HfNbC2 (P-3m1)

This crystal was modelled from HfTaC2 (P-3m1; itself made from TaN by substitution) by replacing Ta by Nb.

How was it computed?
The DFT code relaxed the cell in PBEsol, with the DFT code's soft PAW datasets, plane waves to 420 eV, Gaussian smearing of 0.1 eV. A copy was also relaxed with the machine-learned potential SevenNet-l3i5.

Computing times, on virtual CPUs of a shared Intel Xeon (Granite Rapids) server
Method | k-points | One run
PBEsol | 13×13×6 | 20 s on 1 CPU
r2SCAN | 13×13×6 | 14 s on 1 CPU
SevenNet-l3i5 | n/a | under 1 s on 1 CPU
One run is the wall time to compute the 4-atom cell from scratch, at fixed geometry with those k-points, plus any analysis of its bands, orbitals and charges, which differs between methods.

The formation energy's elemental references include diamond-cubic C. The plasma energy is the unscreened one, from the bands' slopes on the Fermi surface, which was sampled on a fine grid of its own, and not on the k-mesh. It is not the plasmon's energy, which is shifted by transitions between bands. Among metals that have been measured, Drude fits to optical data mostly come within 10% of such values for simple and noble metals. They are up to about 40% lower for transition metals and their compounds, and lower still for strongly correlated ones. The mean over directions is a root mean square. Spin-orbit coupling can matter with Hf: in tests on metals with 5d elements, it lowered the plasma energy by 5% typically and 17% at most. The resistivity is only the part that phonons cause in a perfect, ordered crystal, by the Boltzmann equation with harmonic phonons and no thermal expansion. In tests, half of 39 compounds measured 1.2 to 2 times PBEsol's, in part from their defects. A third measured more, carbides often several times as much, and a few somewhat less. Spin-orbit coupling is left out, and can matter with Hf: in tests with Ta, W, Re, Ir and Pt, leaving it out put the resistivity 4 to 36% low. With a mean free path under about 3 nm a real metal's resistivity begins to saturate. That is left out, and may be why PBEsol puts titanium's and vanadium's about 25% high. The mean over directions is the inverse of the mean conductivity, and is near a polycrystal's value.

Where are the atoms?
data_HfNbC2
_symmetry_space_group_name_H-M 'P-3m1'
_symmetry_Int_Tables_number 164
_cell_length_a 3.177
_cell_length_b 3.177
_cell_length_c 5.599
_cell_angle_alpha 90
_cell_angle_beta 90
_cell_angle_gamma 120
loop_
_atom_site_label
_atom_site_fract_x
_atom_site_fract_y
_atom_site_fract_z
C1 0.3333 0.6667 0.2577
Hf1 0 0 0
Nb1 0 0 0.5

What does the calculation predict?
Property | PBEsol | SevenNet-l3i5
Formation energy (eV/atom) | −0.343 | −0.366
Volume per atom (Å³) | 12.24 | 12.57
Resistivity from phonons at 300 K (mean over directions), in μΩ cm | 69.6 | n/a
Drude plasma energy (mean over directions), in eV | 4.64 | n/a

It has no band gap in PBEsol, and the states at the Fermi level are mainly Nb d and C p.

What is known of its stability?
At 0 K, PBEsol finds no imaginary vibration in a supercell of 72 atoms.